Relaxed structures: Ag2CdGeS2Te2

In Ag2CdGeS2Te2, every Ag atom was replaced by Li or Cu. Each began in the structure of Ag2CdGeS2Te2, and the atoms and the lattice relaxed within its symmetry.

Ag2CdGeS2Te2 (Fmm2), relaxed in PBEsol (our DFT code):
{"group": "Fmm2", "cell": {"a": 8.229, "b": 8.632, "c": 11.913}, "sites": [["Ag", "8b", 0.25, 0.25, 0.0035], ["Cd", "4a", 0, 0, 0.2139], ["Ge", "4a", 0, 0, 0.719], ["S", "8d", 0.2236, 0, 0.6045], ["Te", "8c", 0, 0.2372, 0.8507]]}

Ag2CdGeS2Te2 (Fmm2), relaxed in LDA (GPAW):
{"group": "Fmm2", "cell": {"a": 8.129, "b": 8.514, "c": 11.776}, "sites": [["Ag", "8b", 0.25, 0.25, 0.0027], ["Cd", "4a", 0, 0, 0.2136], ["Ge", "4a", 0, 0, 0.7197], ["S", "8d", 0.2258, 0, 0.6042], ["Te", "8c", 0, 0.2391, 0.8517]]}

Ag2CdGeS2Te2 (Fmm2), relaxed in SCAN+rVV10 (VASP):
{"group": "Fmm2", "cell": {"a": 8.26, "b": 8.651, "c": 11.95}, "sites": [["Ag", "8b", 0.25, 0.25, 0.0017], ["Cd", "4a", 0, 0, 0.2154], ["Ge", "4a", 0, 0, 0.7187], ["S", "8d", 0.2221, 0, 0.6059], ["Te", "8c", 0, 0.2358, 0.8505]]}

Li2CdGeS2Te2 (Fmm2), relaxed in PBEsol (our DFT code):
{"group": "Fmm2", "cell": {"a": 8.069, "b": 8.586, "c": 11.568}, "sites": [["Cd", "4a", 0, 0, 0.2134], ["Ge", "4a", 0, 0, 0.7182], ["Li", "8b", 0.25, 0.25, 0.0082], ["S", "8d", 0.2217, 0, 0.5978], ["Te", "8c", 0, 0.2361, 0.8534]]}

Li2CdGeS2Te2 (Fmm2), relaxed in HSE06 (our DFT code):
{"group": "Fmm2", "cell": {"a": 8.154, "b": 8.616, "c": 11.748}, "sites": [["Cd", "4a", 0, 0, 0.216], ["Ge", "4a", 0, 0, 0.7169], ["Li", "8b", 0.25, 0.25, 0.0062], ["S", "8d", 0.2202, 0, 0.6006], ["Te", "8c", 0, 0.2332, 0.8519]]}

Cu2CdGeS2Te2 (Fmm2), relaxed in LDA (GPAW):
{"group": "Fmm2", "cell": {"a": 8.056, "b": 8.092, "c": 11.096}, "sites": [["Cd", "4a", 0, 0, 0.2081], ["Cu", "8b", 0.25, 0.25, 0.002], ["Ge", "4a", 0, 0, 0.7194], ["S", "8d", 0.2268, 0, 0.5925], ["Te", "8c", 0, 0.2425, 0.867]]}

Cu2CdGeS2Te2 (Fmm2), relaxed in SCAN+rVV10 (VASP):
{"group": "Fmm2", "cell": {"a": 8.187, "b": 8.22, "c": 11.162}, "sites": [["Cd", "4a", 0, 0, 0.2079], ["Cu", "8b", 0.25, 0.25, 0.0014], ["Ge", "4a", 0, 0, 0.7195], ["S", "8d", 0.2232, 0, 0.5932], ["Te", "8c", 0, 0.2405, 0.8669]]}
